Relaxed structures: Hf2Cu

Films of Hf2Cu with (100) faces were cut to different thicknesses. Each has the bulk's composition, and bare surfaces. The in-plane lattice was held at the bulk's, and all atoms relaxed.

The (100) surface of Hf2Cu (I4/mmm), 4.7 Å film, relaxed in PBEsol (VASP):
9
Lattice="3.1351 0 0 0 10.9965 0 0 0 16.1355" pbc="T T F"
Hf 1.568 1.709 6.601
Hf 1.568 9.288 6.601
Cu 1.568 5.498 6.665
Cu 0 0 8.068
Hf 0 3.764 8.068
Hf 0 7.232 8.068
Hf 1.568 1.709 9.535
Cu 1.568 5.498 9.47
Hf 1.568 9.288 9.535

The (100) surface of Hf2Cu (I4/mmm), 6.3 Å film, relaxed in PBEsol (VASP):
12
Lattice="3.1351 0 0 0 10.9965 0 0 0 17.7032" pbc="T T F"
Hf 1.568 1.94 6.565
Cu 1.568 5.498 6.629
Hf 1.568 9.057 6.565
Cu 0 0 7.579
Hf 0 3.879 8.186
Hf 0 7.118 8.186
Hf 1.568 1.619 9.517
Hf 1.568 9.377 9.517
Cu 1.568 5.498 10.124
Cu 0 0 11.074
Hf 0 3.558 11.138
Hf 0 7.438 11.138

The (100) surface of Hf2Cu (I4/mmm), 7.8 Å film, relaxed in PBEsol (VASP):
15
Lattice="3.1351 0 0 0 10.9965 0 0 0 19.271" pbc="T T F"
Hf 1.568 1.736 6.57
Hf 1.568 9.261 6.57
Cu 1.568 5.498 6.7
Cu 0 0 7.941
Hf 0 3.734 8.076
Hf 0 7.262 8.076
Hf 1.568 1.648 9.635
Cu 1.568 5.498 9.635
Hf 1.568 9.348 9.635
Hf 0 3.734 11.195
Hf 0 7.262 11.195
Cu 0 0 11.33
Cu 1.568 5.498 12.571
Hf 1.568 1.736 12.701
Hf 1.568 9.261 12.701
